Relaxed structures: Ti3V2Ge3

A uniaxial stress strained Ti3V2Ge3 along [0001]. Positive strain is tensile. Indices refer to the conventional cell of the ordered crystal (P63/mcm). The atoms and the rest of the lattice relaxed, so that the only stress is the imposed one.

Ti3V2Ge3 (P63/mcm), -1.6% uniaxial strain along [0001], relaxed in r2SCAN (VASP):
{"group": "P6_3/mcm", "cell": {"a": 7.443, "c": 4.952}, "sites": [["Ge", "6g", 0, 0.3943, 0.25], ["Ti", "6g", 0, 0.248, 0.75], ["V", "4d", "1/3", "2/3", 0]]}

Ti3V2Ge3 (P63/mcm), -1.6% uniaxial strain along [0001], relaxed in PBE (VASP):
{"group": "P6_3/mcm", "cell": {"a": 7.479, "c": 4.975}, "sites": [["Ge", "6g", 0, 0.3946, 0.25], ["Ti", "6g", 0, 0.2472, 0.75], ["V", "4d", "1/3", "2/3", 0]]}

Ti3V2Ge3 (P63/mcm), -0.8% uniaxial strain along [0001], relaxed in r2SCAN (VASP):
{"group": "P6_3/mcm", "cell": {"a": 7.436, "c": 4.992}, "sites": [["Ge", "6g", 0, 0.3941, 0.25], ["Ti", "6g", 0, 0.2487, 0.75], ["V", "4d", "1/3", "2/3", 0]]}

Ti3V2Ge3 (P63/mcm), -0.8% uniaxial strain along [0001], relaxed in PBE (VASP):
{"group": "P6_3/mcm", "cell": {"a": 7.472, "c": 5.015}, "sites": [["Ge", "6g", 0, 0.3943, 0.25], ["Ti", "6g", 0, 0.2479, 0.75], ["V", "4d", "1/3", "2/3", 0]]}

Ti3V2Ge3 (P63/mcm), +0.8% uniaxial strain along [0001], relaxed in r2SCAN (VASP):
{"group": "P6_3/mcm", "cell": {"a": 7.423, "c": 5.073}, "sites": [["Ge", "6g", 0, 0.3935, 0.25], ["Ti", "6g", 0, 0.2501, 0.75], ["V", "4d", "1/3", "2/3", 0]]}

Ti3V2Ge3 (P63/mcm), +0.8% uniaxial strain along [0001], relaxed in PBE (VASP):
{"group": "P6_3/mcm", "cell": {"a": 7.458, "c": 5.096}, "sites": [["Ge", "6g", 0, 0.3939, 0.25], ["Ti", "6g", 0, 0.2492, 0.75], ["V", "4d", "1/3", "2/3", 0]]}

Ti3V2Ge3 (P63/mcm), +1.6% uniaxial strain along [0001], relaxed in r2SCAN (VASP):
{"group": "P6_3/mcm", "cell": {"a": 7.418, "c": 5.113}, "sites": [["Ge", "6g", 0, 0.3933, 0.25], ["Ti", "6g", 0, 0.2507, 0.75], ["V", "4d", "1/3", "2/3", 0]]}

Ti3V2Ge3 (P63/mcm), +1.6% uniaxial strain along [0001], relaxed in PBE (VASP):
{"group": "P6_3/mcm", "cell": {"a": 7.452, "c": 5.137}, "sites": [["Ge", "6g", 0, 0.3937, 0.25], ["Ti", "6g", 0, 0.2498, 0.75], ["V", "4d", "1/3", "2/3", 0]]}

Ti3V2Ge3 (P63/mcm), +1.6% uniaxial strain along [0001], other dimensions held, relaxed in r2SCAN (VASP):
{"group": "P6_3/mcm", "cell": {"a": 7.429, "c": 5.113}, "sites": [["Ge", "6g", 0, 0.3932, 0.25], ["Ti", "6g", 0, 0.2509, 0.75], ["V", "4d", "1/3", "2/3", 0]]}

Ti3V2Ge3 (P63/mcm), +1.6% uniaxial strain along [0001], other dimensions held, relaxed in PBE (VASP):
{"group": "P6_3/mcm", "cell": {"a": 7.465, "c": 5.137}, "sites": [["Ge", "6g", 0, 0.3936, 0.25], ["Ti", "6g", 0, 0.25, 0.75], ["V", "4d", "1/3", "2/3", 0]]}
